Relaxed structures: BaAg2SnSe4

Films of BaAg2SnSe4 with (001) faces were cut to different thicknesses. Each has the bulk's composition, and bare surfaces. The in-plane lattice was held at the bulk's, and all atoms relaxed.

The (001) surface of BaAg2SnSe4 (I222), 4.3 Å film, relaxed in PBE (VASP):
8
Lattice="7.1491 0 0 0 7.7158 0 0 0 16.0453" pbc="T T F"
Ag 3.575 0 6.572
Se 1.561 1.529 6.587
Se 5.588 6.187 6.587
Sn 0 0 8.023
Ba 3.575 3.858 8.023
Ag 3.575 0 9.474
Se 5.588 1.529 9.459
Se 1.561 6.187 9.459

The (001) surface of BaAg2SnSe4 (I222), 8.6 Å film, relaxed in PBE (VASP):
16
Lattice="7.1491 0 0 0 7.7158 0 0 0 20.3401" pbc="T T F"
Se 1.599 1.538 6.482
Se 5.55 6.178 6.482
Ag 3.575 0 6.612
Sn 0 0 7.787
Ba 3.575 3.858 8.278
Se 5.713 1.48 9.39
Se 1.436 6.236 9.39
Ag 3.575 0 9.629
Ag 0 3.858 10.711
Se 2.139 2.378 10.95
Se 5.011 5.338 10.95
Ba 0 0 12.062
Sn 3.575 3.858 12.553
Ag 0 3.858 13.728
Se 5.174 2.32 13.858
Se 1.975 5.395 13.858

The (001) surface of BaAg2SnSe4 (I222), 12.9 Å film, relaxed in PBE (VASP):
24
Lattice="7.1491 0 0 0 7.7158 0 0 0 24.6348" pbc="T T F"
Se 1.582 1.518 6.497
Se 5.567 6.198 6.497
Ag 3.575 0 6.594
Sn 0 0 7.859
Ba 3.575 3.858 8.193
Se 5.703 1.476 9.451
Se 1.446 6.24 9.451
Ag 3.575 0 9.573
Se 2.094 2.363 10.837
Ag 0 3.858 10.756
Se 5.055 5.353 10.837
Ba 0 0 12.317
Sn 3.575 3.858 12.317
Se 5.055 2.363 13.797
Se 2.094 5.353 13.797
Ag 0 3.858 13.879
Ag 3.575 0 15.062
Se 1.446 1.476 15.184
Se 5.703 6.24 15.184
Ba 3.575 3.858 16.442
Sn 0 0 16.776
Ag 3.575 0 18.041
Se 5.567 1.518 18.138
Se 1.582 6.198 18.138
